Relaxed structures: Cr2Te3

One point defect at a time was put into Cr2Te3: Cr vacancy (7-fold site); Cr vacancy (8-fold site); Te interstitial. The perfect cell has 30 atoms. Its lattice was held, and the atoms relaxed.

A neutral Cr vacancy (7-fold site) in Cr2Te3 (R-3), 30-atom cell, spin-polarized, relaxed in LDA:
29
Lattice="-6.6414 0 0 -3.3207 -5.7517 0 0 0 17.1742" pbc="T T T"
Cr -3.321 -1.917 0.044
Te -5.524 -5.704 1.465
Te -8.819 -3.867 1.465
Te -5.581 -1.932 1.465
Cr -3.321 -1.917 2.896
Te -7.801 -5.716 4.325
Te -4.432 -3.898 4.325
Te -7.691 -1.89 4.325
Cr -3.321 -1.917 5.72
Cr -6.641 -3.834 5.775
Cr 0 0 5.878
Te -2.182 -3.751 7.281
Te -5.478 -1.986 7.281
Te -2.302 -0.014 7.281
Cr 0 0 8.593
Te -7.737 -5.737 9.973
Te -4.446 -3.832 9.973
Te -7.741 -1.935 9.973
Cr -6.641 -3.834 11.441
Cr -3.321 -1.917 11.406
Te -2.248 -3.891 12.809
Te -5.566 -1.859 12.809
Te -2.147 -0.002 12.809
Cr -6.641 -3.834 14.211
Te -4.383 -3.821 15.678
Te -1.142 -1.885 15.678
Te -4.438 -0.046 15.678
Cr -6.641 -3.834 17.106
Cr 0 0 17.157

A neutral Cr vacancy (8-fold site) in Cr2Te3 (R-3), 30-atom cell, spin-polarized, relaxed in LDA:
{"group": "P-3", "cell": {"a": 6.641, "c": 17.174}, "sites": [["Cr", "1a", 0, 0, 0], ["Cr", "2c", 0, 0, 0.3334], ["Cr", "2d", "1/3", "2/3", 0.0043], ["Cr", "2d", "1/3", "2/3", 0.1663], ["Cr", "2d", "1/3", "2/3", 0.329], ["Cr", "2d", "1/3", "2/3", 0.6678], ["Te", "6g", 0.0042, 0.3372, 0.4177], ["Te", "6g", 0.0067, 0.3315, 0.7535], ["Te", "6g", 0.0109, 0.6744, 0.915]]}

A neutral Te interstitial in Cr2Te3 (R-3), 30-atom cell, spin-polarized, relaxed in LDA:
31
Lattice="-6.6414 0 0 -3.3207 -5.7517 0 0 0 17.1742" pbc="T T T"
Cr -6.641 -3.834 0.013
Cr -3.321 -1.917 0.065
Te -2.263 -3.883 1.449
Te -5.552 -1.851 1.449
Te -2.147 -0.018 1.449
Cr -6.641 -3.834 2.708
Cr -3.321 -1.917 2.855
Te -7.69 -5.665 4.21
Te -4.532 -3.827 4.21
Te -7.702 -2.011 4.21
Cr 0 0 5.412
Cr -3.321 -1.917 5.465
Te -2.805 -3.877 7.114
Te -5.276 -1.384 7.114
Te -1.881 -0.491 7.114
Te -6.641 -3.834 7.326
Cr 0 0 8.984
Te -7.655 -5.674 10.208
Te -4.541 -3.793 10.208
Te -7.728 -2.037 10.208
Cr -3.321 -1.917 11.612
Cr 0 0 11.554
Cr -6.641 -3.834 11.823
Te -2.315 -3.852 13.072
Te -5.499 -1.821 13.072
Te -2.148 -0.079 13.072
Cr -6.641 -3.834 14.348
Te -4.388 -3.813 15.756
Te -1.145 -1.894 15.756
Te -4.429 -0.045 15.756
Cr 0 0 17.158
